Orthorhombic Hf4Zr3Mn from first principles

The starting structure is that of HfZr (P-6m2), with 1/4 of the Zr replaced by Mn in one ordered arrangement.

PBE: plane-wave DFT (GPAW), gave the structure
MACE-MPA-0: machine-learned potential, relaxed for itself

Computing times, on virtual CPUs of a shared server
Method | k-points | One run
PBE (GPAW) | 11×4×6 | 3.6 min on 8 CPUs
MACE-MPA-0 | n/a | under 1 s on 1 CPU
One run is the wall time to compute the 8-atom cell from scratch, at fixed geometry with those k-points, plus any analysis of its bands, orbitals and charges, which differs between methods.

The density of states is a broadened average over interpolated bands, and can be 20% or more from the value at the Fermi level itself. The formation energy's elemental references include antiferromagnetic fcc Mn. The spins were started parallel, and another order may lie lower. The k-mesh alone can make changes of about 3% in the density of states, so its trend here is hardly resolved.

The crystal is orthorhombic (Pmm2). Its primitive cell in fractional coordinates:
a, b, c = 3.184, 9.947, 5.496 Å; α, β, γ = 90°, 90°, 90°
Mn 0 0.5 0.0009
Zr 0 0 0.0037
Zr 0.5 0 0.4899
Zr 0.5 0.5 0.5299
Hf 0 0.2504 0.6669
Hf 0 0.7496 0.6669
Hf 0.5 0.2666 0.1542
Hf 0.5 0.7334 0.1542

Property | PBE | MACE-MPA-0
Formation energy (eV/atom) | 0.080 | 0.064
Spin moment per atom (μB) | 0.44 | n/a
Volume per atom (Å³) | 21.76 | 21.66
Bulk modulus (GPa) | n/a | 78
Density of states at E_F (states/eV per atom) | 0.99 | n/a

It has no band gap in PBE, and the states at the Fermi level are mainly Hf d and Zr d.

At 0 K, MACE-MPA-0 finds no imaginary vibration in a supercell of 64 atoms. In PBE it is unstable against its elements.